Relaxed structures: Pt3TeSe5

In Pt3TeSe5, every Pt atom was replaced by Pd or Sn. Each began in the structure of Pt3TeSe5, and the atoms and the lattice relaxed within its symmetry.

Pt3TeSe5 (P3m1), relaxed in r2SCAN+rVV10 (VASP) (doubtful: it relaxed to a cell whose proportions differ from the given one's by over 8%):
{"group": "P3m1", "cell": {"a": 3.794, "c": 15.642}, "sites": [["Pt", "1a", 0, 0, 0.3425], ["Pt", "1a", 0, 0, 0.6657], ["Pt", "1a", 0, 0, 0.9889], ["Se", "1b", "1/3", "2/3", 0.4239], ["Se", "1b", "1/3", "2/3", 0.7468], ["Se", "1c", "2/3", "1/3", 0.2613], ["Se", "1c", "2/3", "1/3", 0.5846], ["Se", "1c", "2/3", "1/3", 0.9047], ["Te", "1b", "1/3", "2/3", 0.0816]]}

Pd3TeSe5 (P3m1), relaxed in PBE+D3(BJ) (VASP):
{"group": "P3m1", "cell": {"a": 3.821, "c": 14.244}, "sites": [["Pd", "1a", 0, 0, 0.34], ["Pd", "1a", 0, 0, 0.6651], ["Pd", "1a", 0, 0, 0.9912], ["Se", "1b", "1/3", "2/3", 0.429], ["Se", "1b", "1/3", "2/3", 0.7529], ["Se", "1c", "2/3", "1/3", 0.2513], ["Se", "1c", "2/3", "1/3", 0.5768], ["Se", "1c", "2/3", "1/3", 0.9005], ["Te", "1b", "1/3", "2/3", 0.0932]]}

Pd3TeSe5 (P3m1), relaxed in r2SCAN+rVV10 (VASP):
{"group": "P3m1", "cell": {"a": 3.814, "c": 14.718}, "sites": [["Pd", "1a", 0, 0, 0.34], ["Pd", "1a", 0, 0, 0.6651], ["Pd", "1a", 0, 0, 0.9916], ["Se", "1b", "1/3", "2/3", 0.4265], ["Se", "1b", "1/3", "2/3", 0.7506], ["Se", "1c", "2/3", "1/3", 0.2536], ["Se", "1c", "2/3", "1/3", 0.5792], ["Se", "1c", "2/3", "1/3", 0.9031], ["Te", "1b", "1/3", "2/3", 0.0903]]}

Sn3TeSe5 (P3m1), relaxed in r2SCAN+rVV10 (VASP):
{"group": "P3m1", "cell": {"a": 3.864, "c": 19.034}, "sites": [["Se", "1b", "1/3", "2/3", 0.4227], ["Se", "1b", "1/3", "2/3", 0.7475], ["Se", "1c", "2/3", "1/3", 0.2581], ["Se", "1c", "2/3", "1/3", 0.583], ["Se", "1c", "2/3", "1/3", 0.9067], ["Sn", "1a", 0, 0, 0.3407], ["Sn", "1a", 0, 0, 0.6652], ["Sn", "1a", 0, 0, 0.9891], ["Te", "1b", "1/3", "2/3", 0.087]]}

Sn3TeSe5 (P3m1), held on the lattice of Pt3TeSe5, relaxed in PBE+D3(BJ) (VASP):
{"group": "P3m1", "cell": {"a": 3.824, "c": 14.535}, "sites": [["Se", "1b", "1/3", "2/3", 0.4447], ["Se", "1b", "1/3", "2/3", 0.7671], ["Se", "1c", "2/3", "1/3", 0.2387], ["Se", "1c", "2/3", "1/3", 0.5634], ["Se", "1c", "2/3", "1/3", 0.8845], ["Sn", "1a", 0, 0, 0.343], ["Sn", "1a", 0, 0, 0.665], ["Sn", "1a", 0, 0, 0.9872], ["Te", "1b", "1/3", "2/3", 0.1065]]}

Sn3TeSe5 (P3m1), held on the lattice of Pt3TeSe5, relaxed in r2SCAN+rVV10 (VASP) (doubtful: it relaxed to a cell whose proportions differ from the given one's by over 8%):
{"group": "P3m1", "cell": {"a": 3.794, "c": 15.64}, "sites": [["Se", "1b", "1/3", "2/3", 0.4377], ["Se", "1b", "1/3", "2/3", 0.7616], ["Se", "1c", "2/3", "1/3", 0.2435], ["Se", "1c", "2/3", "1/3", 0.5688], ["Se", "1c", "2/3", "1/3", 0.8914], ["Sn", "1a", 0, 0, 0.3416], ["Sn", "1a", 0, 0, 0.6651], ["Sn", "1a", 0, 0, 0.9887], ["Te", "1b", "1/3", "2/3", 0.1017]]}
